Relaxed structures: ScWFe

In ScWFe, every Fe atom was replaced by Cr, Co, Ni or Ru. Each began in the structure of ScWFe, and the atoms and the lattice relaxed within its symmetry.

ScWRu (Imma), held on the lattice of ScWFe, relaxed in PBEsol (GPAW) (doubtful):
{"group": "Imma", "cell": {"a": 5.174, "b": 5.202, "c": 6.94}, "sites": [["Ru", "4a", 0, 0, 0], ["Sc", "4e", 0, 0.25, 0.6306], ["W", "4c", 0.25, 0.25, 0.25]]}
